Relaxed structures: InAl2B2As5

In InAl2B2As5, every In atom was replaced by Ga or Sb. Each began in the structure of InAl2B2As5, and the atoms and the lattice relaxed within its symmetry.

InAl2B2As5 (R3m), relaxed in PBE0-1/3:
{"group": "R3m", "cell": {"a": 3.793, "c": 47.96}, "sites": [["Al", "3a", 0, 0, 0.2011], ["Al", "3a", 0, 0, 0.9951], ["As", "3a", 0, 0, 0.0452], ["As", "3a", 0, 0, 0.2523], ["As", "3a", 0, 0, 0.4582], ["As", "3a", 0, 0, 0.6422], ["As", "3a", 0, 0, 0.8481], ["B", "3a", 0, 0, 0.5991], ["B", "3a", 0, 0, 0.805], ["In", "3a", 0, 0, 0.4037]]}

GaAl2B2As5 (R3m), relaxed in PBEsol:
{"group": "R3m", "cell": {"a": 3.744, "c": 47.007}, "sites": [["Al", "3a", 0, 0, 0.2002], ["Al", "3a", 0, 0, 0.9977], ["As", "3a", 0, 0, 0.0495], ["As", "3a", 0, 0, 0.2526], ["As", "3a", 0, 0, 0.4552], ["As", "3a", 0, 0, 0.6436], ["As", "3a", 0, 0, 0.8461], ["B", "3a", 0, 0, 0.5996], ["B", "3a", 0, 0, 0.802], ["Ga", "3a", 0, 0, 0.4034]]}

GaAl2B2As5 (R3m), relaxed in PBE0-1/3:
{"group": "R3m", "cell": {"a": 3.742, "c": 46.913}, "sites": [["Al", "3a", 0, 0, 0.2002], ["Al", "3a", 0, 0, 0.9976], ["As", "3a", 0, 0, 0.0494], ["As", "3a", 0, 0, 0.2526], ["As", "3a", 0, 0, 0.4552], ["As", "3a", 0, 0, 0.6438], ["As", "3a", 0, 0, 0.8463], ["B", "3a", 0, 0, 0.5997], ["B", "3a", 0, 0, 0.8021], ["Ga", "3a", 0, 0, 0.4032]]}

GaAl2B2As5 (R3m), relaxed in HSE06:
{"group": "R3m", "cell": {"a": 3.755, "c": 47.033}, "sites": [["Al", "3a", 0, 0, 0.0024], ["Al", "3a", 0, 0, 0.7998], ["As", "3a", 0, 0, 0.1537], ["As", "3a", 0, 0, 0.3563], ["As", "3a", 0, 0, 0.5448], ["As", "3a", 0, 0, 0.7474], ["As", "3a", 0, 0, 0.9506], ["B", "3a", 0, 0, 0.1978], ["B", "3a", 0, 0, 0.4003], ["Ga", "3a", 0, 0, 0.5968]]}

SbAl2B2As5 (R3m), unstable to distortion according to a learned potential, relaxed in HSE06:
{"group": "R3m", "cell": {"a": 3.712, "c": 51.395}, "sites": [["Al", "3a", 0, 0, 0.0095], ["Al", "3a", 0, 0, 0.7965], ["As", "3a", 0, 0, 0.149], ["As", "3a", 0, 0, 0.3618], ["As", "3a", 0, 0, 0.5348], ["As", "3a", 0, 0, 0.7483], ["As", "3a", 0, 0, 0.9611], ["B", "3a", 0, 0, 0.1897], ["B", "3a", 0, 0, 0.4025], ["Sb", "3a", 0, 0, 0.5968]]}

GaAl2B2As5 (R3m), held on the lattice of InAl2B2As5, relaxed in PBEsol:
{"group": "R3m", "cell": {"a": 3.795, "c": 48.094}, "sites": [["Al", "3a", 0, 0, 0.0024], ["Al", "3a", 0, 0, 0.7999], ["As", "3a", 0, 0, 0.154], ["As", "3a", 0, 0, 0.3564], ["As", "3a", 0, 0, 0.5448], ["As", "3a", 0, 0, 0.7474], ["As", "3a", 0, 0, 0.9506], ["B", "3a", 0, 0, 0.1977], ["B", "3a", 0, 0, 0.4001], ["Ga", "3a", 0, 0, 0.5968]]}

GaAl2B2As5 (R3m), held on the lattice of InAl2B2As5, relaxed in HSE06:
{"group": "R3m", "cell": {"a": 3.807, "c": 48.086}, "sites": [["Al", "3a", 0, 0, 0.0026], ["Al", "3a", 0, 0, 0.8], ["As", "3a", 0, 0, 0.1537], ["As", "3a", 0, 0, 0.3563], ["As", "3a", 0, 0, 0.5448], ["As", "3a", 0, 0, 0.7474], ["As", "3a", 0, 0, 0.9507], ["B", "3a", 0, 0, 0.1975], ["B", "3a", 0, 0, 0.4], ["Ga", "3a", 0, 0, 0.5969]]}
